Crystal record: Hf2GaGe3 (R-3m)

Hf2GaGe3 was built from Hf2GaAl3 (R-3m) by replacing Al by Ge.

How was it computed?
The geometry is from r2SCAN (our DFT code, 500 eV cutoff) under symmetry constraints. Values from PBEsol (our DFT code) follow a separate relaxation.

Computing times, on virtual CPUs of a shared Intel Xeon server
Method | k-points | One run
r2SCAN (our DFT code) | 9×9×9 | 1.7 min on 1 CPU
PBEsol (our DFT code) | 9×9×9 | 62 s on 1 CPU
v2-sregTM (VASP) | 9×9×9 | not given
MS2 (GPAW) | 9×9×9 | not given
HSE06 (our DFT code) | 7×7×7 | 55 s on 6 CPUs
One run is the wall time to compute the 6-atom cell from scratch, at fixed geometry with those k-points, plus any analysis of its bands, orbitals and charges, which differs between methods.

A machine-learned potential finds that this structure, once disturbed, distorts and gains at least 296 meV per atom. The plasma energy is the unscreened one, from the bands' slopes on the Fermi surface, which was sampled on a fine grid of its own, and not on the k-mesh. It is not the plasmon's energy, which is shifted by transitions between bands. Among metals that have been measured, Drude fits to optical data mostly come within 10% of such values for simple and noble metals. They are up to about 40% lower for transition metals and their compounds, and lower still for strongly correlated ones. The mean over directions is a root mean square. Spin-orbit coupling can matter with Hf: in tests on metals with 5d elements, it lowered the plasma energy by 5% typically and 17% at most. The product ρλ of resistivity and mean free path follows from the Fermi surface alone, which was sampled on a fine grid of its own, and not on the k-mesh. It assumes one mean free path λ for all electrons, and gives neither ρ nor λ by itself. The smaller it is, the less resistivity a thin film's or wire's surfaces add. As a guide to real films it is rough: among metals that have been measured, fits to resistivity against thickness match it for some, and are larger for most, at times tenfold. The mean over directions is a harmonic one, and can be far from the value in any one direction: here the values in the basal plane and along c differ by a factor of up to 1.5. Spin-orbit coupling can matter with Hf: in tests on W and Pt, it raised ρλ by 10 to 25%.

Where are the atoms?
data_Hf2GaGe3
_symmetry_space_group_name_H-M 'R-3m'
_symmetry_Int_Tables_number 166
_cell_length_a 5.517
_cell_length_b 5.517
_cell_length_c 12.156
_cell_angle_alpha 90
_cell_angle_beta 90
_cell_angle_gamma 120
loop_
_atom_site_label
_atom_site_fract_x
_atom_site_fract_y
_atom_site_fract_z
Ge1 0 0.5 0.5
Ga1 0 0 0
Hf1 0 0 0.3658

What is known of its stability?
At 0 K, PBEsol finds it unstable against strain. In r2SCAN it is unstable against its elements.

What does the calculation predict?
Formation energy (eV/atom): r2SCAN gives 0.051, PBEsol gives −0.071
Volume per atom (Å³): r2SCAN gives 17.80, PBEsol gives 17.55
Drude plasma energy (mean over directions), in eV: r2SCAN gives 5.00, PBEsol gives 4.87
Resistivity times mean free path, ρλ (mean over directions), in 10⁻¹⁶ Ω m²: r2SCAN gives 11.8, PBEsol gives 11.5

It has no band gap in r2SCAN. It has none in HSE06 either. Local-orbital optB88-vdW in the program CP2K disagrees on the volume per atom, giving 19.15 Å³.